MnFe3Co3Pt (Pm)

MnFe3Co3Pt was built from MnFe6Ni (Pmm2; itself made from Fe by substitution) by replacing Ni by Pt, then making a 2 + 2 superlattice of Fe and Co (100) planes (on the ordered crystal's own axes).

The geometry is from PBEsol (VASP, 500 eV cutoff) under symmetry constraints.

Computing times, on virtual CPUs of a shared AMD EPYC server
Method | k-points | One run
PBEsol (VASP) | 8×6×4 | 8.2 min on 16 CPUs
One run is the wall time to compute the 16-atom cell from scratch, at fixed geometry with those k-points, plus any analysis of its bands, orbitals and charges, which differs between methods.

The formation energy's elemental references include antiferromagnetic fcc Mn. The density of states is a broadened average over interpolated bands, and can be 20% or more from the value at the Fermi level itself. The spins were started parallel, and another order may lie lower.

The crystal is monoclinic (Pm). Its primitive cell in extended XYZ format, in Å:
16
Lattice="-4.0856 0 0 0 0.0018 -5.6816 0 -8.079 0.0025" pbc="T T T"
Mn -2.043 -6.164 -5.66
Mn -2.043 -6.145 -2.851
Co 0 -0.012 -0.025
Co 0 -2.027 -4.221
Co 0 -4.047 -0.014
Co 0 -6.084 -4.256
Co -2.043 -0.02 -4.248
Co -2.043 -1.862 -0.023
Fe 0 -8.074 -2.865
Fe 0 -2.011 -1.378
Fe 0 -4.044 -2.849
Fe 0 -6.095 -1.402
Fe -2.043 -0.025 -1.419
Fe -2.043 -1.892 -2.85
Pt -2.043 -4.01 -4.29
Pt -2.043 -4.029 -1.402

Formation energy (eV/atom): PBEsol gives 0.049
Spin moment per atom (μB): PBEsol gives 2.04
Volume per atom (Å³): PBEsol gives 11.72
Density of states within 0.4 eV of E_F (states/eV per atom): PBEsol gives 1.06

It has no band gap in PBEsol, and the states at the Fermi level are mainly Co d and Fe d. The machine-learned potential MACE-MPA-0 has no result, as it relaxes the crystal to another structure.

In PBEsol it is unstable against its elements.